Relaxed structures: CoNiAl

Biaxial strain was applied to CoNiAl in the (001) plane. Positive strain is tensile. Indices refer to the conventional cell of the ordered crystal (Cm). The atoms and the rest of the lattice relaxed, so that the only stress is the imposed one.

CoNiAl (Cm), -2% biaxial strain in the (001) plane, spin-polarized, relaxed in PBE (VASP):
{"group": "Cm", "cell": {"a": 12.11, "b": 2.729, "c": 4.155, "beta": 91.27}, "sites": [["Al", "2a", 0.0082, 0, 0.9018], ["Al", "2a", 0.3247, 0, 0.1029], ["Co", "2a", 0.0021, 0.5, 0.3996], ["Co", "2a", 0.1666, 0.5, 0.9965], ["Ni", "2a", 0.1657, 0, 0.4973], ["Ni", "2a", 0.3327, 0.5, 0.6019]]}

CoNiAl (Cm), -1% biaxial strain in the (001) plane, spin-polarized, relaxed in PBE (VASP):
{"group": "Cm", "cell": {"a": 12.232, "b": 2.756, "c": 4.109, "beta": 92.63}, "sites": [["Al", "2a", 0.0082, 0, 0.9103], ["Al", "2a", 0.3246, 0, 0.0952], ["Co", "2a", 0.003, 0.5, 0.4084], ["Co", "2a", 0.1665, 0.5, 0.9953], ["Ni", "2a", 0.1657, 0, 0.4965], ["Ni", "2a", 0.3321, 0.5, 0.5942]]}

CoNiAl (Cm), +1% biaxial strain in the (001) plane, spin-polarized, relaxed in PBE (VASP):
{"group": "Cm", "cell": {"a": 12.479, "b": 2.812, "c": 4.037, "beta": 94.61}, "sites": [["Al", "2a", 0.0086, 0, 0.9239], ["Al", "2a", 0.3242, 0, 0.0804], ["Co", "2a", 0.0043, 0.5, 0.4224], ["Co", "2a", 0.1663, 0.5, 0.9963], ["Ni", "2a", 0.1656, 0, 0.4975], ["Ni", "2a", 0.331, 0.5, 0.5794]]}

CoNiAl (Cm), +2% biaxial strain in the (001) plane, spin-polarized, relaxed in PBE (VASP):
{"group": "Cm", "cell": {"a": 12.603, "b": 2.84, "c": 4.007, "beta": 95.31}, "sites": [["Al", "2a", 0.0089, 0, 0.9291], ["Al", "2a", 0.3238, 0, 0.0737], ["Co", "2a", 0.0048, 0.5, 0.4278], ["Co", "2a", 0.1663, 0.5, 0.9979], ["Ni", "2a", 0.1656, 0, 0.4987], ["Ni", "2a", 0.3306, 0.5, 0.5728]]}

CoNiAl (Cm), +2% biaxial strain in the (001) plane, other dimensions held, spin-polarized, relaxed in PBE (VASP):
{"group": "Cm", "cell": {"a": 12.602, "b": 2.84, "c": 4.071, "beta": 93.76}, "sites": [["Al", "2a", 0.009, 0, 0.9213], ["Al", "2a", 0.3235, 0, 0.0841], ["Co", "2a", 0.0045, 0.5, 0.4198], ["Co", "2a", 0.1661, 0.5, 0.995], ["Ni", "2a", 0.1656, 0, 0.4966], ["Ni", "2a", 0.3313, 0.5, 0.5832]]}
